Relaxed structures: TiMn2Sb

Films of TiMn2Sb with (110) faces were cut to different thicknesses. Each has the bulk's composition, and bare surfaces. Indices refer to the conventional cell of the ordered crystal (Fm-3m). The in-plane lattice was held at the bulk's, and all atoms relaxed.

The (110) surface of TiMn2Sb (Fm-3m), 4.2 Å film, spin-polarized, relaxed in PBEsol (doubtful):
8
Lattice="4.2391 0 0 0 5.995 0 0 0 15.1195" pbc="T T F"
Sb 2.12 0 6.061
Ti 2.12 2.997 6.384
Mn 0 1.39 6.822
Mn 0 4.605 6.822
Mn 2.12 1.608 8.297
Mn 2.12 4.387 8.297
Ti 0 0 8.736
Sb 0 2.997 9.058

The (110) surface of TiMn2Sb (Fm-3m), 4.2 Å film, spin-polarized, relaxed in r2SCAN (doubtful):
8
Lattice="4.496 0 0 0 6.3584 0 0 0 15.1195" pbc="T T F"
Sb 2.248 0 6.058
Ti 2.248 3.179 6.329
Mn 0 1.51 6.68
Mn 0 4.849 6.68
Mn 2.248 1.67 8.44
Mn 2.248 4.689 8.44
Ti 0 0 8.79
Sb 0 3.179 9.061

The (110) surface of TiMn2Sb (Fm-3m), 6.4 Å film, spin-polarized, relaxed in PBEsol (doubtful):
12
Lattice="4.2391 0 0 0 5.995 0 0 0 17.2391" pbc="T T F"
Sb 2.12 0 6.307
Mn 0 1.493 6.548
Mn 0 4.502 6.548
Ti 2.12 2.997 6.55
Ti 0 0 8.62
Mn 2.12 1.489 8.62
Sb 0 2.997 8.62
Mn 2.12 4.506 8.62
Mn 0 1.493 10.691
Ti 2.12 2.997 10.689
Mn 0 4.502 10.691
Sb 2.12 0 10.932

The (110) surface of TiMn2Sb (Fm-3m), 6.4 Å film, spin-polarized, relaxed in r2SCAN (doubtful):
12
Lattice="4.496 0 0 0 6.3584 0 0 0 17.2391" pbc="T T F"
Sb 2.248 0 6.327
Mn 0 1.681 6.334
Mn 0 4.677 6.334
Ti 2.248 3.179 6.454
Ti 0 0 8.62
Mn 2.248 1.624 8.62
Sb 0 3.179 8.62
Mn 2.248 4.734 8.62
Ti 2.248 3.179 10.785
Sb 2.248 0 10.912
Mn 0 1.681 10.905
Mn 0 4.677 10.905

The (110) surface of TiMn2Sb (Fm-3m), 8.5 Å film, spin-polarized, relaxed in PBEsol (doubtful):
16
Lattice="4.2391 0 0 0 5.995 0 0 0 19.3586" pbc="T T F"
Sb 2.12 0 6.229
Ti 2.12 2.997 6.517
Mn 0 1.471 6.625
Mn 0 4.524 6.625
Mn 2.12 1.501 8.533
Mn 2.12 4.494 8.533
Ti 0 0 8.654
Sb 0 2.997 8.703
Sb 2.12 0 10.656
Ti 2.12 2.997 10.704
Mn 0 1.497 10.826
Mn 0 4.498 10.826
Mn 2.12 1.527 12.734
Mn 2.12 4.468 12.734
Ti 0 0 12.842
Sb 0 2.997 13.13

The (110) surface of TiMn2Sb (Fm-3m), 8.5 Å film, spin-polarized, relaxed in r2SCAN (doubtful):
16
Lattice="4.496 0 0 0 6.3584 0 0 0 19.3586" pbc="T T F"
Sb 2.248 0 6.272
Mn 0 1.719 6.277
Mn 0 4.639 6.277
Ti 2.248 3.179 6.382
Ti 0 0 8.517
Mn 2.248 1.643 8.533
Mn 2.248 4.715 8.533
Sb 0 3.179 8.642
Sb 2.248 0 10.717
Mn 0 1.536 10.825
Ti 2.248 3.179 10.842
Mn 0 4.822 10.825
Ti 0 0 12.976
Mn 2.248 1.46 13.082
Sb 0 3.179 13.087
Mn 2.248 4.898 13.082
